Crystal record: RuCoAl2 (P21)

The starting structure is that of CoSi (P2_13), with half of the Co replaced by Ru and Si replaced by Al in one ordered arrangement.

Structure relaxed by LDA in the program Quantum ESPRESSO. Relaxed separately: the machine-learned potential PET-OMat-S.

Computing times, on virtual CPUs of a shared server
Method | k-points | One run
LDA (Quantum ESPRESSO) | 8×8×8 | 2.8 min on 8 CPUs
PET-OMat-S | n/a | under 1 s on 1 CPU
One run is the wall time to compute the 8-atom cell from scratch, at fixed geometry with those k-points, plus any analysis of its bands, orbitals and charges, which differs between methods.

The density of states is a broadened average over interpolated bands, and can be 20% or more from the value at the Fermi level itself. The properties listed below are for a state with no moment on Co.

The crystal is monoclinic (P21). Its primitive cell in JSON:
{"lattice_angstrom": [[4.6571, 0.0, -0.0182], [0.0, 4.6182, 0.0], [-0.0182, 0.0, 4.6453]], "species": ["Al", "Al", "Al", "Al", "Co", "Co", "Ru", "Ru"], "fractional": [[0.1407, 0.3446, 0.4003], [0.3346, 0.6536, 0.9112], [0.6654, 0.1536, 0.0888], [0.8593, 0.8446, 0.5997], [0.8564, 0.6434, 0.1061], [0.1436, 0.1434, 0.8939], [0.6375, 0.3583, 0.6054], [0.3625, 0.8583, 0.3946]]}

Property | LDA | PET-OMat-S
Formation energy (eV/atom) | −0.447 | −0.425
Volume per atom (Å³) | 12.49 | 13.19
Bulk modulus (GPa) | n/a | 172
Density of states at E_F (states/eV per atom) | 0.76 | n/a

It has no band gap in LDA, and the states at the Fermi level are mainly Co d and Ru d.

At 0 K, PET-OMat-S finds no imaginary vibration in a supercell of 64 atoms.